Relaxed structures: Nb9Mo7

In Nb9Mo7, one Nb atom in 18 (next to 8 Nb) was replaced by Zr, Ta or W. All runs used one cell of 32 atoms, in which the atoms and the lattice relaxed.

Zr substituting for Nb (next to 8 Nb) in Nb9Mo7 (Pm-3m), 1 in 18, relaxed in r2SCAN:
{"group": "Fm-3m", "cell": {"a": 12.934}, "sites": [["Mo", "8c", 0.25, 0.25, 0.25], ["Mo", "24d", 0, 0.25, 0.25], ["Mo", "24e", 0, 0, 0.2495], ["Nb", "4b", 0, 0, 0.5], ["Nb", "32f", 0.1254, 0.1254, 0.3746], ["Nb", "32f", 0.1275, 0.1275, 0.1275], ["Zr", "4a", 0, 0, 0]]}

Zr substituting for Nb (next to 8 Nb) in Nb9Mo7 (Pm-3m), 1 in 18, relaxed in PBEsol:
{"group": "Fm-3m", "cell": {"a": 12.831}, "sites": [["Mo", "8c", 0.25, 0.25, 0.25], ["Mo", "24d", 0, 0.25, 0.25], ["Mo", "24e", 0, 0, 0.2499], ["Nb", "4b", 0, 0, 0.5], ["Nb", "32f", 0.1254, 0.1254, 0.3746], ["Nb", "32f", 0.1272, 0.1272, 0.1272], ["Zr", "4a", 0, 0, 0]]}

Zr substituting for Nb (next to 8 Nb) in Nb9Mo7 (Pm-3m), 1 in 18, relaxed in HSE06:
{"group": "Fm-3m", "cell": {"a": 12.875}, "sites": [["Mo", "8c", 0.25, 0.25, 0.25], ["Mo", "24d", 0, 0.25, 0.25], ["Mo", "24e", 0, 0, 0.2489], ["Nb", "4b", 0, 0, 0.5], ["Nb", "32f", 0.1254, 0.1254, 0.3746], ["Nb", "32f", 0.1278, 0.1278, 0.1278], ["Zr", "4a", 0, 0, 0]]}

Ta substituting for Nb (next to 8 Nb) in Nb9Mo7 (Pm-3m), 1 in 18, relaxed in r2SCAN:
{"group": "Fm-3m", "cell": {"a": 12.91}, "sites": [["Mo", "8c", 0.25, 0.25, 0.25], ["Mo", "24d", 0, 0.25, 0.25], ["Mo", "24e", 0, 0, 0.2491], ["Nb", "4b", 0, 0, 0.5], ["Nb", "32f", 0.1257, 0.1257, 0.3743], ["Nb", "32f", 0.1261, 0.1261, 0.1261], ["Ta", "4a", 0, 0, 0]]}

Ta substituting for Nb (next to 8 Nb) in Nb9Mo7 (Pm-3m), 1 in 18, relaxed in PBEsol:
{"group": "Fm-3m", "cell": {"a": 12.811}, "sites": [["Mo", "8c", 0.25, 0.25, 0.25], ["Mo", "24d", 0, 0.25, 0.25], ["Mo", "24e", 0, 0, 0.2493], ["Nb", "4b", 0, 0, 0.5], ["Nb", "32f", 0.1256, 0.1256, 0.3744], ["Nb", "32f", 0.1261, 0.1261, 0.1261], ["Ta", "4a", 0, 0, 0]]}

Ta substituting for Nb (next to 8 Nb) in Nb9Mo7 (Pm-3m), 1 in 18, relaxed in HSE06:
{"group": "Fm-3m", "cell": {"a": 12.85}, "sites": [["Mo", "8c", 0.25, 0.25, 0.25], ["Mo", "24d", 0, 0.25, 0.25], ["Mo", "24e", 0, 0, 0.249], ["Nb", "4b", 0, 0, 0.5], ["Nb", "32f", 0.1257, 0.1257, 0.3743], ["Nb", "32f", 0.1263, 0.1263, 0.1263], ["Ta", "4a", 0, 0, 0]]}

W substituting for Nb (next to 8 Nb) in Nb9Mo7 (Pm-3m), 1 in 18, relaxed in r2SCAN:
{"group": "Fm-3m", "cell": {"a": 12.896}, "sites": [["Mo", "8c", 0.25, 0.25, 0.25], ["Mo", "24d", 0, 0.25, 0.25], ["Mo", "24e", 0, 0, 0.2498], ["Nb", "4b", 0, 0, 0.5], ["Nb", "32f", 0.1249, 0.1249, 0.1249], ["Nb", "32f", 0.1261, 0.1261, 0.3739], ["W", "4a", 0, 0, 0]]}

W substituting for Nb (next to 8 Nb) in Nb9Mo7 (Pm-3m), 1 in 18, relaxed in PBEsol:
{"group": "Fm-3m", "cell": {"a": 12.797}, "sites": [["Mo", "8c", 0.25, 0.25, 0.25], ["Mo", "24d", 0, 0.25, 0.25], ["Mo", "24e", 0, 0, 0.2497], ["Nb", "4b", 0, 0, 0.5], ["Nb", "32f", 0.125, 0.125, 0.125], ["Nb", "32f", 0.126, 0.126, 0.374], ["W", "4a", 0, 0, 0]]}

W substituting for Nb (next to 8 Nb) in Nb9Mo7 (Pm-3m), 1 in 18, relaxed in HSE06:
{"group": "Fm-3m", "cell": {"a": 12.836}, "sites": [["Mo", "8c", 0.25, 0.25, 0.25], ["Mo", "24d", 0, 0.25, 0.25], ["Mo", "24e", 0, 0, 0.2501], ["Nb", "4b", 0, 0, 0.5], ["Nb", "32f", 0.1249, 0.1249, 0.1249], ["Nb", "32f", 0.1263, 0.1263, 0.3737], ["W", "4a", 0, 0, 0]]}
